Crystal record: Zr4Al2CO (P312)

Zr4Al2CO was derived from Zr4Al2CO (P-3m1; itself made from Ti2AlN by substitution) by rearranging the C and O atoms into a pattern of space group P312.

Method
VASP relaxed the cell in PBEsol, with PBE PAW potentials (C, O, Al, Zr_sv), a 520 eV cutoff, Gaussian smearing of 0.1 eV. A copy was also relaxed with the machine-learned potential MACE-MPA-0.

Computing times, on virtual CPUs of a shared server
Method | k-points | One run
PBEsol (VASP) | 7×7×2 | 2.7 min on 6 CPUs
MACE-MPA-0 | n/a | under 1 s on 1 CPU
One run is the wall time to compute the 24-atom cell from scratch, at fixed geometry with those k-points, plus any analysis of its bands, orbitals and charges, which differs between methods.

The density of states is a broadened average over interpolated bands, and can be 20% or more from the value at the Fermi level itself. The formation energy's elemental references include diamond-cubic C.

Structure
Trigonal, P312 (No. 149), with a = 5.612 Å, c = 14.378 Å
C 1b (0, 0, 1/2), 1d (1/3, 2/3, 1/2), 1a (0, 0, 0)
O 1f (2/3, 1/3, 1/2), 1c (1/3, 2/3, 0), 1e (2/3, 1/3, 0)
Al 6l (0.0012, 0.3297, 0.2493)
Zr 6l (0.3313, 0.3313, 0.0899), 6l (0.0017, 0.3334, 0.5893)

Properties
Formation energy (eV/atom): PBEsol gives −1.153, MACE-MPA-0 gives −1.063
Volume per atom (Å³): PBEsol gives 16.34, MACE-MPA-0 gives 16.82
Bulk modulus (GPa): MACE-MPA-0 gives 122
Density of states within 0.4 eV of E_F (states/eV per atom): PBEsol gives 0.40

It has no band gap in PBEsol, and the states at the Fermi level are mainly Zr d.

Stability
At 0 K, MACE-MPA-0 finds no imaginary vibration at the zone centre.